Relaxed structures: HfZrO4

One point defect at a time was put into HfZrO4: Hf-on-Zr antisite; O interstitial; Hf interstitial. The perfect cell has 24 atoms. Its lattice was held, and the atoms relaxed.

A neutral Hf-on-Zr antisite in HfZrO4 (P21), 24-atom cell, relaxed in PBE (VASP):
24
Lattice="4.2785 0 5.2668 -5.1651 5.2178 0.0107 -5.1651 -5.2178 0.0107" pbc="T T T"
Zr -6.627 -2.385 0.23
Hf -6.631 2.829 0.236
O -4.901 -3.497 0.54
O -4.91 1.728 0.534
O -3.034 -1.283 1.205
O -3.041 3.944 1.219
O -7.721 1.269 1.466
O -2.576 1.259 1.463
O -5.848 -1.696 2.132
O -0.694 -1.703 2.114
Hf -4.145 -2.835 2.427
Hf -4.152 2.384 2.431
Hf -7.069 -0.231 2.875
Hf -1.903 -0.226 2.857
O -0.195 0.906 3.147
O -5.363 0.908 3.167
O 1.685 -1.358 3.826
O -3.484 -1.347 3.826
O -3.01 -3.886 4.074
O -3.003 1.341 4.085
O -1.152 -0.888 4.744
O -1.157 4.321 4.752
Zr -4.592 0.221 5.07
Zr 0.571 0.225 5.06

A neutral O interstitial in HfZrO4 (P21), 24-atom cell, relaxed in PBE (VASP):
25
Lattice="4.2785 0 5.2668 -5.1651 5.2178 0.0107 -5.1651 -5.2178 0.0107" pbc="T T T"
O -4.497 2.223 0.043
Zr -6.637 -2.408 0.211
Zr -6.618 2.797 0.189
O -4.912 -3.493 0.549
O -5.176 1.149 0.826
O -3.013 -1.316 1.179
O -2.98 3.975 1.236
O -2.577 1.215 1.42
O -7.76 1.273 1.452
O -0.648 -1.779 2.041
O -5.835 -1.697 2.137
Hf -4.166 -2.864 2.422
Hf -4.103 2.341 2.394
Hf -1.894 -0.304 2.809
Hf -7.038 -0.2 2.861
O -0.174 0.796 3.068
O -5.357 0.94 3.242
O -3.496 -1.364 3.814
O 1.685 -1.405 3.797
O -2.999 -3.91 4.024
O -2.959 1.294 4.04
O -1.1 -1.027 4.631
O -1.243 4.444 4.772
Zr 0.63 0.12 4.953
Zr -4.603 0.225 5.083

A neutral Hf interstitial in HfZrO4 (P21), 24-atom cell, relaxed in PBE (VASP):
25
Lattice="4.2785 0 5.2668 -5.1651 5.2178 0.0107 -5.1651 -5.2178 0.0107" pbc="T T T"
Zr -6.656 -2.428 0.191
O -4.768 -3.363 0.409
Zr -6.783 2.844 0.435
O -5.008 1.654 0.636
O -3.097 3.884 1.25
O -3.101 -1.124 1.356
O -7.647 1.106 1.372
O -2.487 1.296 1.413
O -5.801 -1.74 2.136
Hf -3.933 -2.841 2.224
O -0.735 -1.772 2.251
Hf -4.117 2.384 2.452
Hf -7.093 -0.231 2.897
Hf -1.904 -0.205 2.904
O -0.113 0.843 3.019
O -5.245 0.808 3.144
O -2.79 -3.878 3.915
O -3.679 -1.411 3.901
O 1.618 -1.346 3.88
O -2.792 1.431 3.996
Hf -0.524 2.657 4.077
O -1.241 -0.801 4.769
O -1.227 4.506 4.924
Zr -4.548 0.224 5.035
Zr 0.666 0.24 5.014
